Sr2Pt3Ag4 (Fmmm)

Sr2Pt3Ag4 was modelled from Sr2Pd3Ag4 (Fmmm) by replacing Pd by Pt.

PBEsol: plane-wave DFT (our DFT code), gave the structure
HSE06: hybrid DFT (our DFT code), relaxed for itself
MACE-MPA-0: machine-learned potential, relaxed for itself
HSE12: hybrid DFT (our DFT code), at the PBEsol geometry

Computing times, on virtual CPUs of a shared AMD EPYC server
Method | k-points | One run
PBEsol (our DFT code) | 7×7×7 | 56 s on 1 CPU
r2SCAN (VASP) | 7×7×7 | not given
HSE12 (our DFT code) | 7×7×7 | 50 s on 12 CPUs
HSE06 (our DFT code) | 7×7×7 | 47 s on 12 CPUs
MACE-MPA-0 | n/a | under 1 s on 1 CPU
One run is the wall time to compute the 9-atom cell from scratch, at fixed geometry with those k-points, plus any analysis of its bands, orbitals and charges, which differs between methods.

A machine-learned potential finds that this structure, once disturbed, distorts and gains at least 26 meV per atom. HSE06 tends to make a metal's bands too wide and its moments too large, so a GGA is often nearer to measurement. HSE12 tends to make a metal's bands too wide and its moments too large, so a GGA is often nearer to measurement. HSE12 is a refit of the screened hybrid HSE06, with more exact exchange. The density of states is a broadened average over interpolated bands, and can be 20% or more from the value at the Fermi level itself.

The crystal is orthorhombic (Fmmm). Its primitive cell in POSCAR format:
Sr2Pt3Ag4
1.0
0 4.7155 6.9662
2.6959 0 6.9662
2.6959 4.7155 0
Sr Pt Ag
2 3 4
Direct
0.3768 0.3768 0.6232
0.6232 0.6232 0.3768
0 0 0
0 0 0.5
0.5 0.5 0
0.3373 0.0027 0.9973
0.6627 0.9973 0.0027
0.0027 0.3373 0.6627
0.9973 0.6627 0.3373

Property | Method and value
Formation energy (eV/atom) | PBEsol gives −0.413, HSE06 gives −0.473, MACE-MPA-0 gives −0.445
Volume per atom (Å³) | PBEsol gives 19.68, HSE06 gives 20.55, MACE-MPA-0 gives 21.00
Density of states at E_F (states/eV per atom) | PBEsol gives 0.32, HSE06 gives 0.26, HSE12 gives 0.24
Highest phonon at Γ (cm⁻¹) | PBEsol gives 198, MACE-MPA-0 gives 172

It has no band gap in PBEsol. It has none in HSE12 or HSE06 either.

At 0 K, PBEsol finds no imaginary vibration at the zone centre, though MACE-MPA-0 finds it unstable against strain.